Computed properties of HfZr2N3 (Immm)

The starting structure is that of ZrN (Fm-3m), with 1/3 of the Zr replaced by Hf in one ordered arrangement.

Method
VASP relaxed the cell in PBEsol, with PBE PAW potentials (N, Zr_sv, Hf_pv), a 520 eV cutoff, Gaussian smearing of 0.1 eV. A copy was also relaxed with the machine-learned potential PET-OMat-S.

Computing times, on virtual CPUs of a shared server
Method | k-points | One run
PBEsol (VASP) | 12×12×12 | 2.9 min on 2 CPUs
PET-OMat-S | n/a | under 1 s on 1 CPU
One run is the wall time to compute the 6-atom cell from scratch, at fixed geometry with those k-points, plus any analysis of its bands, orbitals and charges, which differs between methods.

The density of states is a broadened average over interpolated bands, and can be 20% or more from the value at the Fermi level itself.

Properties
Formation energy (eV/atom): PBEsol gives −1.980, PET-OMat-S gives −1.819
Volume per atom (Å³): PBEsol gives 11.65, PET-OMat-S gives 11.98
Bulk modulus (GPa): PET-OMat-S gives 241
Density of states at E_F (states/eV per atom): PBEsol gives 0.32

It has no band gap in PBEsol, and the states at the Fermi level are mainly Zr d and Hf d.

Stability
At 0 K, PET-OMat-S finds no imaginary vibration in a supercell of 24 atoms.

Structure
data_HfZr2N3
_symmetry_space_group_name_H-M 'Immm'
_symmetry_Int_Tables_number 71
_cell_length_a 3.205
_cell_length_b 4.53
_cell_length_c 9.627
_cell_angle_alpha 90
_cell_angle_beta 90
_cell_angle_gamma 90
loop_
_atom_site_label
_atom_site_fract_x
_atom_site_fract_y
_atom_site_fract_z
N1 0 0 0.3389
N2 0 0 0
Zr1 0.5 0 0.1681
Hf1 0 0.5 0